Crystal record: GeBi2S2Te2 (Imm2)

This crystal was derived from GeSb2S2Te2 (Imm2; itself made from GeSb2Te4 by substitution) by replacing Sb by Bi.

PBE: plane-wave DFT (GPAW), gave the structure
PET-OMat-S: machine-learned potential, relaxed for itself

Computing times, on virtual CPUs of a shared server
Method | k-points | One run
PBE (GPAW) | 6×6×6 | 3.4 min on 4 CPUs
LAK (VASP) | 6×6×6 | not given
PET-OMat-S | n/a | under 1 s on 1 CPU
One run is the wall time to compute the 7-atom cell from scratch, at fixed geometry with those k-points, plus any analysis of its bands, orbitals and charges, which differs between methods.

A machine-learned potential finds that this structure, once disturbed, distorts and gains at least 38 meV per atom. The formation energy's elemental references include the S8 molecule.

data_GeBi2S2Te2
_symmetry_space_group_name_H-M 'Imm2'
_symmetry_Int_Tables_number 44
_cell_length_a 5.752
_cell_length_b 6.182
_cell_length_c 12.163
_cell_angle_alpha 90
_cell_angle_beta 90
_cell_angle_gamma 90
loop_
_atom_site_label
_atom_site_fract_x
_atom_site_fract_y
_atom_site_fract_z
S1 0.5 0 0.4821
S2 0 0 0.2258
Ge1 0 0 0.0367
Bi1 0 0 0.5127
Bi2 0.5 0 0.2585
Te1 0 0.5 0.4855
Te2 0 0 0.7487

Ge has 1 S at 2.30 and 2 Te at 2.94 Å.

Property | Method and value
Formation energy (eV/atom) | PBE gives −0.138, PET-OMat-S gives −0.127
Volume per atom (Å³) | PBE gives 30.90, PET-OMat-S gives 31.19

It has no band gap in PBE.

At 0 K, PET-OMat-S finds it unstable, with imaginary vibration at the zone centre (down to 101i cm⁻¹).